Sr5CdO6 (Pmmm)

The starting structure is that of SrO (Fm-3m), with 1/6 of the Sr replaced by Cd in one ordered arrangement.

PBEsol: plane-wave DFT (VASP), gave the structure
HSE06@PBE: hybrid DFT (GPAW), at the PBEsol geometry
SevenNet-l3i5: machine-learned potential, relaxed for itself
r2SCAN: meta-GGA DFT (VASP), at the PBEsol geometry

Computing times, on virtual CPUs of a shared server
Method | k-points | One run
PBEsol (VASP) | 7×5×3 | not given
r2SCAN (VASP) | 7×5×3 | not given
HSE06@PBE (GPAW) | 4×3×2 | 5.3 min on 4 CPUs
SevenNet-l3i5 | n/a | under 1 s on 1 CPU
One run is the wall time to compute the 12-atom cell from scratch, at fixed geometry with those k-points, plus any analysis of its bands, orbitals and charges, which differs between methods.

The HSE06@PBE k-mesh misses a band edge, which was reached by a step of 0.25 eV along the PBEsol bands.

data_Sr5CdO6
_symmetry_space_group_name_H-M 'Pmmm'
_symmetry_Int_Tables_number 47
_cell_length_a 3.582
_cell_length_b 5.085
_cell_length_c 10.679
_cell_angle_alpha 90
_cell_angle_beta 90
_cell_angle_gamma 90
loop_
_atom_site_label
_atom_site_fract_x
_atom_site_fract_y
_atom_site_fract_z
O1 0 0 0.3441
O2 0.5 0.5 0.1687
O3 0 0 0
O4 0.5 0.5 0.5
Sr1 0 0.5 0.341
Sr2 0.5 0 0.1721
Sr3 0 0.5 0
Cd1 0.5 0 0.5

Sr has 6 O at 2.47 to 2.57 Å; Cd has 6 O at 2.45 to 2.54 Å.

Property | Method and value
Band gap (eV) | PBEsol gives 2.18, HSE06@PBE gives 3.59, r2SCAN gives 2.77
Formation energy (eV/atom) | PBEsol gives −2.531, SevenNet-l3i5 gives −2.443
Volume per atom (Å³) | PBEsol gives 16.21, SevenNet-l3i5 gives 16.95
Bulk modulus (GPa) | SevenNet-l3i5 gives 86
Harmonic-mean electron mass (m_e) | PBEsol gives 0.399

In PBEsol the valence edge is mainly O p; the conduction edge is mainly Cd s and O p.

At 0 K, SevenNet-l3i5 finds it unstable, with imaginary vibration at the zone centre (down to 72i cm⁻¹).